Au3PdIn2 (P3m1)

This crystal was modelled from Au3AgIn2 (P3m1; itself made from Au by substitution) by replacing Ag by Pd.

Our DFT code relaxed the cell in PBEsol, with our DFT code's soft PAW datasets, plane waves to 420 eV, Gaussian smearing of 0.1 eV.

Computing times, on virtual CPUs of a shared AMD EPYC server
Method | k-points | One run
PBEsol (our DFT code) | 13×13×3 | 54 s on 1 CPU
v2-sregTM (VASP) | 13×13×3 | not given
r2SCAN (GPAW) | 13×13×3 | not given
HSE06 (our DFT code) | 11×11×3 | 2.2 min on 6 CPUs
One run is the wall time to compute the 6-atom cell from scratch, at fixed geometry with those k-points, plus any analysis of its bands, orbitals and charges, which differs between methods.

A machine-learned potential finds that this structure, once disturbed, distorts and gains at least 116 meV per atom. The density of states is a broadened average over interpolated bands, and can be 20% or more from the value at the Fermi level itself.

The crystal is trigonal, P3m1 (No. 156), with a = 3.220 Å, c = 12.455 Å. Its sites are Pd 1b (1/3, 2/3, 0.5801); In 1c (2/3, 1/3, 0.4240), 1b (1/3, 2/3, 0.9139); Au 1b (1/3, 2/3, 0.2535), 1c (2/3, 1/3, 0.0837), 1c (2/3, 1/3, 0.7448).

Formation energy (eV/atom): PBEsol gives −0.106
Volume per atom (Å³): PBEsol gives 18.64
Density of states at E_F (states/eV per atom): PBEsol gives 0.32

It has no band gap in PBEsol. It has none in HSE06 either. The machine-learned potential PET-OMat-S has no result, as its cell changes shape by over a third as it relaxes.